Relaxed structures: RuPdGaAl

In RuPdGaAl, one Ga atom in 8 was replaced by Si, Zn or Sn. All runs used one cell of 32 atoms, in which the atoms and the lattice relaxed.

Si substituting for Ga in RuPdGaAl (F-43m), 1 in 8, relaxed in r2SCAN:
{"group": "F-43m", "cell": {"a": 12.041}, "sites": [["Al", "4a", 0, 0, 0], ["Al", "4b", 0, 0, 0.5], ["Al", "24g", 0.0014, 0.25, 0.25], ["Ga", "4c", 0.25, 0.25, 0.25], ["Ga", "24f", 0, 0, 0.2501], ["Pd", "16e", 0.1237, 0.1237, 0.3763], ["Pd", "16e", 0.126, 0.126, 0.874], ["Ru", "16e", 0.1246, 0.1246, 0.1246], ["Ru", "16e", 0.129, 0.129, 0.629], ["Si", "4d", 0.25, 0.25, 0.75]]}

Si substituting for Ga in RuPdGaAl (F-43m), 1 in 8, relaxed in PBEsol:
{"group": "F-43m", "cell": {"a": 12.01}, "sites": [["Al", "4a", 0, 0, 0], ["Al", "4b", 0, 0, 0.5], ["Al", "24g", 0.0015, 0.25, 0.25], ["Ga", "4c", 0.25, 0.25, 0.25], ["Ga", "24f", 0, 0, 0.2501], ["Pd", "16e", 0.1237, 0.1237, 0.3763], ["Pd", "16e", 0.126, 0.126, 0.874], ["Ru", "16e", 0.1246, 0.1246, 0.1246], ["Ru", "16e", 0.1289, 0.1289, 0.6289], ["Si", "4d", 0.25, 0.25, 0.75]]}

Zn substituting for Ga in RuPdGaAl (F-43m), 1 in 8, relaxed in r2SCAN:
{"group": "F-43m", "cell": {"a": 12.044}, "sites": [["Al", "4a", 0, 0, 0], ["Al", "4b", 0, 0, 0.5], ["Al", "24g", 0.002, 0.25, 0.75], ["Ga", "4c", 0.25, 0.25, 0.25], ["Ga", "24f", 0, 0, 0.2499], ["Pd", "16e", 0.1247, 0.1247, 0.8753], ["Pd", "16e", 0.1256, 0.1256, 0.3744], ["Ru", "16e", 0.1236, 0.1236, 0.6236], ["Ru", "16e", 0.1252, 0.1252, 0.1252], ["Zn", "4d", 0.25, 0.25, 0.75]]}

Zn substituting for Ga in RuPdGaAl (F-43m), 1 in 8, relaxed in PBEsol:
{"group": "F-43m", "cell": {"a": 12.011}, "sites": [["Al", "4a", 0, 0, 0], ["Al", "4b", 0, 0, 0.5], ["Al", "24g", 0.0021, 0.25, 0.75], ["Ga", "4c", 0.25, 0.25, 0.25], ["Ga", "24f", 0, 0, 0.2499], ["Pd", "16e", 0.1247, 0.1247, 0.8753], ["Pd", "16e", 0.1256, 0.1256, 0.3744], ["Ru", "16e", 0.1236, 0.1236, 0.6236], ["Ru", "16e", 0.1252, 0.1252, 0.1252], ["Zn", "4d", 0.25, 0.25, 0.75]]}

Sn substituting for Ga in RuPdGaAl (F-43m), 1 in 8, relaxed in r2SCAN:
{"group": "F-43m", "cell": {"a": 12.123}, "sites": [["Al", "4a", 0, 0, 0], ["Al", "4b", 0, 0, 0.5], ["Al", "24g", 0.0026, 0.25, 0.25], ["Ga", "4c", 0.25, 0.25, 0.25], ["Ga", "24f", 0, 0, 0.2502], ["Pd", "16e", 0.1223, 0.1223, 0.8777], ["Pd", "16e", 0.1251, 0.1251, 0.3749], ["Ru", "16e", 0.1232, 0.1232, 0.6232], ["Ru", "16e", 0.1254, 0.1254, 0.1254], ["Sn", "4d", 0.25, 0.25, 0.75]]}

Sn substituting for Ga in RuPdGaAl (F-43m), 1 in 8, relaxed in PBEsol:
{"group": "F-43m", "cell": {"a": 12.09}, "sites": [["Al", "4a", 0, 0, 0], ["Al", "4b", 0, 0, 0.5], ["Al", "24g", 0.0025, 0.25, 0.25], ["Ga", "4c", 0.25, 0.25, 0.25], ["Ga", "24f", 0, 0, 0.2502], ["Pd", "16e", 0.1223, 0.1223, 0.8777], ["Pd", "16e", 0.1251, 0.1251, 0.3749], ["Ru", "16e", 0.1231, 0.1231, 0.6231], ["Ru", "16e", 0.1254, 0.1254, 0.1254], ["Sn", "4d", 0.25, 0.25, 0.75]]}
